Relaxed structures: GeSiO4

Biaxial strain was applied to GeSiO4 in the (001) plane. Positive strain is tensile. Indices refer to the conventional cell of the ordered crystal (Cmmm). On the tetragonal axes of the simpler crystal in which Si and Ge aren't told apart, (001) is of the type {001}. The atoms and the rest of the lattice relaxed, so that the only stress is the imposed one.

GeSiO4 (Cmmm), -3% biaxial strain in the (001) plane, relaxed in PBEsol (VASP):
{"group": "Cmmm", "cell": {"a": 5.88, "b": 5.945, "c": 2.839}, "sites": [["Ge", "2a", 0, 0, 0], ["O", "4h", 0.2045, 0, 0.5], ["O", "4i", 0, 0.3121, 0], ["Si", "2c", 0, 0.5, 0.5]]}

GeSiO4 (Cmmm), +1.5% biaxial strain in the (001) plane, relaxed in PBEsol (VASP):
{"group": "Cmmm", "cell": {"a": 6.153, "b": 6.221, "c": 2.762}, "sites": [["Ge", "2a", 0, 0, 0], ["O", "4h", 0.2019, 0, 0.5], ["O", "4i", 0, 0.3156, 0], ["Si", "2c", 0, 0.5, 0.5]]}
